Relaxed structures: ZrTe

Films of ZrTe with (11-20) faces were cut to different thicknesses. Each has the bulk's composition, and bare surfaces. The in-plane lattice was held at the bulk's, and all atoms relaxed.

ZrTe (P63/mmc), relaxed in PBE (GPAW):
{"group": "P6_3/mmc", "cell": {"a": 3.737, "c": 7.915}, "sites": [["Te", "2c", "1/3", "2/3", 0.25], ["Zr", "2a", 0, 0, 0]]}
